Relaxed structures: PdTe2

One point defect at a time was put into PdTe2: Te vacancy; Pd vacancy; Te interstitial. The perfect cell has 24 atoms. Its lattice was held, and the atoms relaxed.

PdTe2 (Pa-3), relaxed in PBE (Quantum ESPRESSO):
{"group": "Pa-3", "cell": {"a": 6.708}, "sites": [["Pd", "4b", 0, 0, 0.5], ["Te", "8c", 0.1305, 0.1305, 0.1305]]}

A neutral Te vacancy in PdTe2 (Pa-3), 24-atom cell, relaxed in PBE (Quantum ESPRESSO):
{"group": "R3", "cell": {"a": 9.487, "c": 23.238}, "sites": [["Pd", "3a", 0, 0, 0.0007], ["Pd", "3a", 0, 0, 0.5003], ["Pd", "9b", 0.0004, 0.5008, 0.5014], ["Pd", "9b", 0.0095, 0.5042, 0.9997], ["Te", "3a", 0, 0, 0.1855], ["Te", "3a", 0, 0, 0.3105], ["Te", "3a", 0, 0, 0.806], ["Te", "9b", 0.0018, 0.2518, 0.9393], ["Te", "9b", 0.0023, 0.2532, 0.4367], ["Te", "9b", 0.0831, 0.6785, 0.728], ["Te", "9b", 0.0869, 0.669, 0.2319]]}

A neutral Pd vacancy in PdTe2 (Pa-3), 24-atom cell, relaxed in PBE (Quantum ESPRESSO):
{"group": "R-3", "cell": {"a": 9.487, "c": 23.238}, "sites": [["Pd", "3a", 0, 0, 0], ["Pd", "9d", 0, 0.5, 0.5], ["Pd", "9e", 0, 0.5, 0], ["Te", "6c", 0, 0, 0.1857], ["Te", "6c", 0, 0, 0.3176], ["Te", "18f", 0.0008, 0.249, 0.0628], ["Te", "18f", 0.0064, 0.7536, 0.4391]]}

A neutral Te interstitial in PdTe2 (Pa-3), 24-atom cell, relaxed in PBE (Quantum ESPRESSO):
25
Lattice="6.7081 -6.7081 0 -6.7081 0 -6.7081 6.7081 6.7081 0" pbc="T T T"
Pd 0.024 0.042 -6.65
Te 4.384 1.065 -6.272
Te -0.857 4.211 -5.85
Te -0.922 -2.433 -5.786
Te -2.468 0.844 -5.799
Te 2.288 -2.912 -4.384
Te 0.582 0.89 -4.247
Te 7.589 0.876 -4.243
Te 2.511 4.262 -4.24
Te 4.002 -0.644 -4
Pd 0.019 3.327 -3.394
Pd 10.056 0.006 -3.348
Pd 6.652 3.327 -3.312
Te 4.24 -4.235 -2.479
Te -0.91 -0.888 -2.511
Pd 2.517 0.84 -2.516
Te 4.249 2.772 -2.462
Te 6.273 -1.03 -2.288
Te 7.668 -4.314 -0.959
Te 9.185 -0.888 -0.882
Te 7.575 2.487 -0.866
Te 2.464 -0.894 -0.584
Pd 3.311 -3.297 -0.025
Pd 0.027 -0.041 -0.021
Pd 3.394 3.335 -0.025
